Relaxed structures: ZnI2O6

Sheets with different numbers of (0001) layers were taken from layered ZnI2O6, stacked as in the bulk. Indices refer to the conventional cell of the ordered crystal (P3). Each sheet stands free in vacuum, and its atoms and in-plane lattice relaxed.

A sheet of ZnI2O6 (P3), 1 layer, unstable to distortion according to a learned potential, relaxed in PBE+D3(BJ) (Quantum ESPRESSO) (doubtful):
9
Lattice="5.7052 0 0 -2.8526 4.9409 0 0 0 16.1506" pbc="T T F"
O -0.528 1.516 6.467
O 1.804 3.725 6.467
O -1.276 4.641 6.467
Zn 0 3.294 7.016
I 0 0 7.366
O 3.487 0.091 8.971
O 1.188 1.876 8.971
O 3.883 2.974 8.971
I 2.853 1.647 9.693

A sheet of ZnI2O6 (P3), 2 layers, relaxed in PBE+D3(BJ) (Quantum ESPRESSO) (doubtful):
18
Lattice="5.6101 0 0 -2.8051 4.8585 0 0 0 20.8789" pbc="T T F"
O -0.586 1.472 6.497
O 1.823 3.615 6.497
O -1.237 4.63 6.497
Zn 0 3.239 6.978
I 0 0 7.423
O 3.233 0.034 8.985
O 1.219 2.042 8.985
O 3.964 2.782 8.985
I 2.805 1.62 9.874
Zn 0 3.239 10.346
O -0.624 1.482 11.268
O 1.834 3.577 11.268
O -1.209 4.658 11.268
I 0 0 12.22
O 3.656 0.182 13.877
O 1.134 1.601 13.877
O 3.624 3.076 13.877
I 2.805 1.62 14.611
